La2FeIr4Ga3 (P-4m2)

This crystal was built from La2FeIr4Ge3 (P-4m2) by replacing Ge by Ga.

The geometry is from PBEsol (our DFT code, 420 eV cutoff) under symmetry constraints. Values from the hybrid HSE06 (our DFT code) and the machine-learned potential PET-OMat-S follow a separate relaxation.

Computing times, on virtual CPUs of a shared AMD EPYC server
Method | k-points | One run
PBEsol (our DFT code) | 8×8×3 | 76 s on 1 CPU
r2SCAN (our DFT code) | 8×8×3 | 94 s on 1 CPU
mBEEF (VASP) | 8×8×3 | not given
HSE06 (our DFT code) | 8×8×3 | 95 s on 12 CPUs
PET-OMat-S | n/a | under 1 s on 1 CPU
PBEsol+DMFT (w2dynamics) | 8×8×4 | not given
One run is the wall time to compute the 10-atom cell from scratch, at fixed geometry with those k-points, plus any analysis of its bands, orbitals and charges, which differs between methods. DMFT's k-points and times are for primitive cells, which can have fewer atoms, and one run covers its bands and all the iterations of its loop.

HSE06 tends to make a metal's bands too wide and its moments too large, so a GGA is often nearer to measurement. The density of states is a broadened average over interpolated bands, and can be 20% or more from the value at the Fermi level itself. Bulk La2FeIr4Ga3 was computed with parallel spins. At its relaxed geometry under PBEsol, the lower of two antiparallel starts ends about 45 meV per magnetic atom lower, so the moment, gap and stability given are not the ground state's.

The crystal is tetragonal (P-4m2). Its primitive cell in extended XYZ format, in Å:
10
Lattice="4.2127 0 0 0 4.2127 0 0 0 10.2775" pbc="T T T"
Fe 0 0 0
Ga 2.106 2.106 0
Ga 0 2.106 6.447
Ga 2.106 0 3.831
La 0 2.106 2.619
La 2.106 0 7.659
Ir 2.106 2.106 5.139
Ir 0 0 5.139
Ir 0 2.106 8.94
Ir 2.106 0 1.338

At 0 K, PBEsol finds no imaginary vibration at the zone centre.

Formation energy (eV/atom): PBEsol gives −0.558, HSE06 gives −0.750, PET-OMat-S gives −0.601
Spin moment per atom (μB): PBEsol gives 0.33, HSE06 gives 0.41
Volume per atom (Å³): PBEsol gives 18.24, HSE06 gives 18.79, PET-OMat-S gives 18.96
Bulk modulus (GPa): PBEsol gives 148, PET-OMat-S gives 130
Density of states at E_F (states/eV per atom): PBEsol gives 0.71, HSE06 gives 0.40
Shear modulus (GPa): PBEsol gives 38, PET-OMat-S gives 34

It has no band gap in PBEsol. It has none in HSE06 either. Dynamical mean-field theory (PBEsol+DMFT in w2dynamics; U = 6.6 eV and J = 0.82 eV on Fe d; no 4f states) describes the paramagnet at 600 K. Such results depend on U and J. The paramagnet is a bad metal, in which d electrons of Fe scatter too strongly to form quasiparticles, so it has no mass enhancement. It has unscreened d moments of up to 2.4 μB.